Relaxed structures: MnGaGe

The amount of Zr in MnGaGe was varied, by putting it in place of one Mn atom in cells of 24 and 12 atoms. In each cell the atoms and the lattice relaxed.

MnGaGe (P4/nmm), spin-polarized, relaxed in HSE12:
{"group": "P4/nmm", "origin": 2, "cell": {"a": 4.195, "c": 5.965}, "sites": [["Ga", "2c", 0.25, 0.25, 0.695], ["Ge", "2c", 0.25, 0.25, 0.2784], ["Mn", "2a", 0.25, 0.75, 0]]}

Zr substituting for Mn in MnGaGe (P4/nmm), 12.5% Zr, spin-polarized, relaxed in r2SCAN:
{"group": "I-4m2", "cell": {"a": 8.107, "c": 12.036}, "sites": [["Ga", "8i", 0, 0.2534, 0.3511], ["Ga", "8i", 0, 0.2605, 0.8466], ["Ge", "8i", 0, 0.2503, 0.6398], ["Ge", "8i", 0, 0.2567, 0.1446], ["Mn", "2b", 0, 0, 0.5], ["Mn", "4f", 0, 0.5, 0.0009], ["Mn", "8g", 0.2436, 0.2436, 0.5], ["Zr", "2a", 0, 0, 0]]}

Zr substituting for Mn in MnGaGe (P4/nmm), 12.5% Zr, spin-polarized, relaxed in PBEsol:
{"group": "I-4m2", "cell": {"a": 7.846, "c": 11.859}, "sites": [["Ga", "8i", 0, 0.2505, 0.3547], ["Ga", "8i", 0, 0.2611, 0.8463], ["Ge", "8i", 0, 0.2483, 0.637], ["Ge", "8i", 0, 0.2597, 0.146], ["Mn", "2b", 0, 0, 0.5], ["Mn", "4f", 0, 0.5, 0.0006], ["Mn", "8g", 0.2443, 0.2443, 0.5], ["Zr", "2a", 0, 0, 0]]}

Zr substituting for Mn in MnGaGe (P4/nmm), 25% Zr, spin-polarized, relaxed in r2SCAN:
{"group": "I-42m", "cell": {"a": 5.801, "c": 12.3}, "sites": [["Ga", "8i", 0.2426, 0.2426, 0.3466], ["Ge", "8i", 0.2452, 0.2452, 0.6434], ["Mn", "2b", 0, 0, 0.5], ["Mn", "4c", 0, 0.5, 0], ["Zr", "2a", 0, 0, 0]]}

Zr substituting for Mn in MnGaGe (P4/nmm), 25% Zr, spin-polarized, relaxed in PBEsol:
{"group": "I-42m", "cell": {"a": 5.585, "c": 12.222}, "sites": [["Ga", "8i", 0.2436, 0.2436, 0.3479], ["Ge", "8i", 0.2443, 0.2443, 0.6436], ["Mn", "2b", 0, 0, 0.5], ["Mn", "4c", 0, 0.5, 0], ["Zr", "2a", 0, 0, 0]]}

Zr substituting for Mn in MnGaGe (P4/nmm), 25% Zr, spin-polarized, relaxed in HSE12:
{"group": "I-42m", "cell": {"a": 5.877, "c": 12.523}, "sites": [["Ga", "8i", 0.2489, 0.2489, 0.3431], ["Ge", "8i", 0.2469, 0.2469, 0.6442], ["Mn", "2b", 0, 0, 0.5], ["Mn", "4c", 0, 0.5, 0], ["Zr", "2a", 0, 0, 0]]}

Zr substituting for Mn in MnGaGe (P4/nmm), 25% Zr, spin-polarized, relaxed in HSE06:
{"group": "I-42m", "cell": {"a": 5.87, "c": 12.504}, "sites": [["Ga", "8i", 0.2484, 0.2484, 0.3436], ["Ge", "8i", 0.2468, 0.2468, 0.6438], ["Mn", "2b", 0, 0, 0.5], ["Mn", "4c", 0, 0.5, 0], ["Zr", "2a", 0, 0, 0]]}
